CsVOCl4 (C2)

The starting structure is a calculated one from the Alexandria database (agm002302287).

r2SCAN: meta-GGA DFT (our DFT code), gave the structure
HSE06: hybrid DFT (VASP), relaxed for itself
PBEsol: plane-wave DFT (our DFT code), relaxed for itself
PET-OMAD-S: machine-learned potential, relaxed for itself

Computing times, on virtual CPUs of a shared AMD EPYC server
Method | k-points | One run
r2SCAN (our DFT code) | 5×5×4 | 57 s on 1 CPU
PBEsol (our DFT code) | 5×5×4 | 41 s on 1 CPU
r2SCAN+D3(BJ)-ATM (our DFT code) | 5×5×4 | 37 s on 1 CPU
mBEEF (VASP) | 5×5×4 | not given
N12-SX (VASP) | 3×3×2 | not given
HSE06 (VASP) | 3×3×2 | not given
PET-OMAD-S | n/a | under 1 s on 1 CPU
One run is the wall time to compute the 7-atom cell from scratch, at fixed geometry with those k-points, plus any analysis of its bands, orbitals and charges, which differs between methods. Semilocal runs correct the energies, forces and stresses of N12-SX (VASP) and HSE06 (VASP) for a coarse k-mesh, and a single run's time leaves them out.

The HSE06 k-mesh is coarse, which can put its gap about 0.05 eV off.

Property | Method and value
Band gap (eV) | r2SCAN gives 1.47, HSE06 gives 2.67, PBEsol gives 1.19
Formation energy (eV/atom) | r2SCAN gives −1.871, HSE06 gives −1.725, PBEsol gives −1.689
Volume per atom (Å³) | r2SCAN gives 28.01, HSE06 gives 30.39, PBEsol gives 27.23, PET-OMAD-S gives 27.00
Mean static permittivity | r2SCAN gives 5.8
Bulk modulus (GPa) | PBEsol gives 8, PET-OMAD-S gives 8
Mean electronic permittivity | r2SCAN gives 3.07
Shear modulus (GPa) | PBEsol gives 4, PET-OMAD-S gives 4
Debye temperature from elasticity (K) | PBEsol gives 128, PET-OMAD-S gives 127

In r2SCAN the valence edge is mainly Cl p; the conduction edge is mainly V d.

At 0 K, r2SCAN finds no imaginary vibration at the zone centre.

The crystal is monoclinic, C2 (No. 5), with a = 11.286 Å, b = 5.295 Å, c = 7.016 Å, β = 110.7°. Its sites are O 2b (0, 0.118, 1/2); Cl 4c (0.3564, 0.015, 0.643), 4c (0.3482, 0.009, 0.192); V 2b (0, 0.414, 1/2); Cs 2a (0, 0.004, 0).